Relaxed structures: Li3TaNb2Co3Al3

The Al and Ta atoms of Li3TaNb2Co3Al3 were arranged in different patterns on the sites that they share. All patterns used one cell of 24 atoms with 8 of these sites, and the atoms and the lattice relaxed.

Li3TaNb2Co3Al3 (Imm2), Imm2 order with 100% unlike pairs, relaxed in r2SCAN:
{"group": "Imm2", "cell": {"a": 4.18, "b": 12.543, "c": 5.913}, "sites": [["Al", "2a", 0, 0, 0.2496], ["Al", "4d", 0, 0.3343, 0.2502], ["Co", "2b", 0, 0.5, 0.4991], ["Co", "4d", 0, 0.1663, 0.5005], ["Li", "2b", 0, 0.5, 0.9977], ["Li", "4d", 0, 0.1671, 0.0012], ["Nb", "4d", 0, 0.333, 0.7501], ["Ta", "2a", 0, 0, 0.7499]]}

Li3TaNb2Co3Al3 (Imm2), Imm2 order with 100% unlike pairs, relaxed in PBEsol:
{"group": "Imm2", "cell": {"a": 4.165, "b": 12.498, "c": 5.892}, "sites": [["Al", "2b", 0, 0.5, 0.7504], ["Al", "4d", 0, 0.166, 0.7498], ["Co", "2a", 0, 0, 0.5008], ["Co", "4d", 0, 0.3337, 0.4996], ["Li", "2a", 0, 0, 0.0022], ["Li", "4d", 0, 0.3329, 0.9988], ["Nb", "4d", 0, 0.1669, 0.2499], ["Ta", "2b", 0, 0.5, 0.2501]]}

Li3TaNb2Co3Al3 (Cc), relaxed in PBEsol:
{"group": "Cc", "cell": {"a": 7.36, "b": 12.61, "c": 7.31, "beta": 110.13}, "sites": [["Al", "4a", 0.2091, 0.2504, 0.3754], ["Al", "4a", 0.4572, 0.2488, 0.1262], ["Al", "4a", 0.4574, 0.4172, 0.6234], ["Co", "4a", 0.3191, 0.4204, 0.2417], ["Co", "4a", 0.33, 0.2423, 0.7523], ["Co", "4a", 0.3463, 0.0701, 0.2558], ["Li", "4a", 0.0799, 0.246, 0.0032], ["Li", "4a", 0.0804, 0.0902, 0.4911], ["Li", "4a", 0.0927, 0.4075, 0.5053], ["Nb", "4a", 0.2028, 0.0847, 0.8717], ["Nb", "4a", 0.2162, 0.416, 0.8781], ["Ta", "4a", 0.459, 0.0864, 0.6258]]}

Li3TaNb2Co3Al3 (Imm2), Imm2 order with 33% unlike pairs, spin-polarized, relaxed in r2SCAN:
{"group": "Imm2", "cell": {"a": 4.211, "b": 12.953, "c": 5.905}, "sites": [["Al", "2a", 0, 0, 0.2447], ["Al", "4d", 0, 0.3323, 0.7541], ["Co", "2b", 0, 0.5, 0.47], ["Co", "4d", 0, 0.1632, 0.5172], ["Li", "2b", 0, 0.5, 0.9707], ["Li", "4d", 0, 0.1624, 0.0151], ["Nb", "4d", 0, 0.3287, 0.247], ["Ta", "2a", 0, 0, 0.7482]]}

Li3TaNb2Co3Al3 (started in Imm2), Imm2 order with 33% unlike pairs, spin-polarized, relaxed in PBEsol:
{"group": "Cm", "cell": {"a": 7.224, "b": 12.903, "c": 4.199, "beta": 125.54}, "sites": [["Al", "2a", 0.0887, 0.5, 0.7552], ["Al", "4b", 0.0793, 0.3311, 0.2461], ["Co", "2a", 0.3629, 0.5, 0.5296], ["Co", "4b", 0.3167, 0.1632, 0.4834], ["Li", "2a", 0.3633, 0, 0.0298], ["Li", "4b", 0.3178, 0.3375, 0.9845], ["Nb", "4b", 0.0861, 0.1707, 0.7528], ["Ta", "2a", 0.0852, 0, 0.2518]]}

Li3TaNb2Co3Al3 (P1), relaxed in PBEsol:
24
Lattice="-2.9596 -5.9371 -2.9692 -2.9931 5.962 -2.9856 5.9989 -2.9874 -3.0111" pbc="T T T"
Al -1.498 -1.539 -7.452
Li 0.013 -0.054 -6.1
Co -0.069 -3.067 -5.951
Co 2.993 0.107 -5.955
Li 3.001 -8.836 -5.942
Li 2.938 -2.9 -5.893
Co -2.92 -0.014 -5.885
Al 1.53 -4.464 -4.493
Nb -4.443 -1.469 -4.483
Ta -1.43 -1.473 -4.514
Al 1.518 -1.455 -4.491
Al -4.449 1.523 -4.47
Nb -1.54 1.528 -4.503
Ta 1.492 1.477 -4.466
Nb -1.45 -4.49 -4.424
Co -2.844 -2.87 -3.089
Co -0.048 0.057 -3.062
Li 0.128 -2.934 -3.029
Li 3.068 -0.127 -2.958
Li -0.051 2.997 -3.025
Co 3.066 -3.123 -2.934
Nb -1.475 -1.479 -1.497
Al 1.494 -1.47 -1.489
Al -1.493 1.501 -1.499
